Computed properties of NiAg2In3 (P3m1)

The starting structure is that of Ag (P6_3/mmc), with 1/2 of the Ag replaced by In and 1/6 of the Ag replaced by Ni in one ordered arrangement.

PBEsol: plane-wave DFT (VASP), gave the structure
SevenNet-l3i5: machine-learned potential, relaxed for itself
r2SCAN: meta-GGA DFT (VASP), relaxed for itself

Computing times, on virtual CPUs of a shared Intel Xeon server
Method | k-points | One run
PBEsol (VASP) | 13×13×3 | not given
v2-sregTM (VASP) | 13×13×3 | not given
r2SCAN (VASP) | 13×13×3 | not given
SevenNet-l3i5 | n/a | under 1 s on 1 CPU
PBEsol+DMFT (w2dynamics) | 14×14×4 | 7 min on 8 CPUs
One run is the wall time to compute the 6-atom cell from scratch, at fixed geometry with those k-points, plus any analysis of its bands, orbitals and charges, which differs between methods. DMFT's k-points and times are for primitive cells, which can have fewer atoms, and one run covers its bands and all the iterations of its loop.

A machine-learned potential finds that this structure, once disturbed, distorts and gains at least 77 meV per atom. The properties listed below are for a state with no moment on Ni. The density of states is a broadened average over interpolated bands, and can be 20% or more from the value at the Fermi level itself.

The crystal is trigonal (P3m1). Its primitive cell in JSON:
{"lattice_angstrom": [[3.153, 0.0, 0.0], [-1.5765, 2.7306, 0.0], [0.0, 0.0, 13.3219]], "species": ["Ni", "Ag", "Ag", "In", "In", "In"], "fractional": [[0.0, 0.0, 0.9232], [0.6667, 0.3333, 0.0651], [0.6667, 0.3333, 0.4068], [0.0, 0.0, 0.2344], [0.0, 0.0, 0.5834], [0.6667, 0.3333, 0.7871]]}

Property | PBEsol | SevenNet-l3i5 | r2SCAN
Formation energy (eV/atom) | 0.122 | 0.120 | 0.136
Volume per atom (Å³) | 19.12 | 20.42 | 19.75
Density of states at E_F (states/eV per atom) | 0.40 | n/a | 0.38

It has no band gap in PBEsol. Dynamical mean-field theory (PBEsol+DMFT in w2dynamics; U = 8.5 eV and J = 0.93 eV on Ni d) describes the paramagnet at 600 K. Such results depend on U and J. The paramagnet is a Fermi liquid. It has a mass enhancement of 1.3 and no large unscreened d moment.

At 0 K, SevenNet-l3i5 finds it unstable against strain. In PBEsol it is unstable against its elements.